Relaxed structures: NiAl3

Films of NiAl3 with (010) faces were cut to different thicknesses. Each has the bulk's composition, and bare surfaces. Indices refer to the conventional cell of the ordered crystal (P21/m). The in-plane lattice was held at the bulk's, and all atoms relaxed.

NiAl3 (P21/m), relaxed in PBEsol (VASP):
{"group": "P2_1/m", "cell": {"a": 6.32, "b": 2.852, "c": 6.587, "beta": 107.26}, "sites": [["Al", "2e", 0.1838, 0.75, 0.5466], ["Al", "2e", 0.2582, 0.25, 0.9205], ["Al", "2e", 0.4273, 0.75, 0.2912], ["Ni", "2e", 0.0773, 0.25, 0.212]]}

The (010) surface of NiAl3 (P21/m), 4.3 Å film, relaxed in PBEsol (VASP):
12
Lattice="6.5853 -0.0259 0 -1.8529 6.0431 0 0 0 15.8603" pbc="T T F"
Al 3.321 1.037 6.406
Al 1.146 2.57 6.505
Al -0.895 4.473 6.49
Ni 3.487 5.597 6.713
Ni 1.231 0.431 7.93
Al 5.587 1.602 7.93
Al 3.56 3.444 7.93
Al 1.425 4.938 7.93
Ni 3.487 5.597 9.147
Al 1.146 2.57 9.356
Al -0.895 4.473 9.37
Al 3.321 1.037 9.455

The (010) surface of NiAl3 (P21/m), 7.2 Å film, relaxed in PBEsol (VASP):
20
Lattice="6.5853 -0.0259 0 -1.8529 6.0431 0 0 0 18.7206" pbc="T T F"
Al 3.398 1.027 6.428
Al -0.935 4.46 6.506
Al 1.195 2.558 6.56
Ni 3.516 5.579 6.864
Ni 1.274 0.459 7.877
Al 5.608 1.605 7.929
Al 3.556 3.43 7.928
Al 1.404 4.912 7.891
Al 3.256 1.074 9.36
Al 1.107 2.568 9.36
Al -0.934 4.55 9.36
Ni 3.388 5.586 9.36
Ni 1.274 0.459 10.843
Al 5.608 1.605 10.792
Al 3.556 3.43 10.793
Al 1.404 4.912 10.829
Ni 3.516 5.579 11.856
Al 1.195 2.558 12.16
Al -0.935 4.46 12.215
Al 3.398 1.027 12.293

The (010) surface of NiAl3 (P21/m), 8.6 Å film, relaxed in PBEsol (VASP):
24
Lattice="6.5853 -0.0259 0 -1.8529 6.0431 0 0 0 20.1507" pbc="T T F"
Al 3.481 1.02 6.432
Al -0.846 4.465 6.519
Al 1.252 2.536 6.587
Ni 3.615 5.598 6.929
Ni 1.326 0.443 7.935
Al 3.615 3.417 7.858
Al 1.486 4.912 7.893
Al 5.675 1.621 7.97
Al 3.316 1.086 9.339
Al -0.885 4.472 9.329
Al 1.165 2.577 9.412
Ni 3.45 5.565 9.466
Ni 1.283 0.453 10.684
Al 3.568 3.44 10.739
Al 5.618 1.545 10.822
Al 1.416 4.931 10.811
Al -0.943 4.396 12.181
Ni 3.406 5.574 12.215
Al 3.247 1.106 12.258
Al 1.118 2.6 12.293
Ni 1.117 0.419 13.222
Al 5.578 1.552 13.632
Al 3.48 3.481 13.564
Al 1.251 4.997 13.719
